Relaxed structures: Ge2N2O

In Ge2N2O, every Ge atom was replaced by Si, Ti or Hf. Each began in the structure of Ge2N2O, and the atoms and the lattice relaxed within its symmetry.

Hf2N2O (Cmc21), relaxed in PBEsol (Quantum ESPRESSO) (doubtful):
{"group": "Cmc2_1", "cell": {"a": 10.859, "b": 6.263, "c": 5.793}, "sites": [["Hf", "8b", 0.1764, 0.1645, 0.6202], ["N", "8b", 0.2295, 0.1004, 0.2903], ["O", "4a", 0, 0.1971, 0.651]]}

Ti2N2O (Cmc21), held on the lattice of Ge2N2O, relaxed in PBEsol (Quantum ESPRESSO):
{"group": "Cmc2_1", "cell": {"a": 9.34, "b": 5.783, "c": 5.127}, "sites": [["N", "8b", 0.1888, 0.1349, 0.7414], ["O", "4a", 0, 0.2889, 0.292], ["Ti", "8b", 0.1697, 0.1662, 0.3766]]}
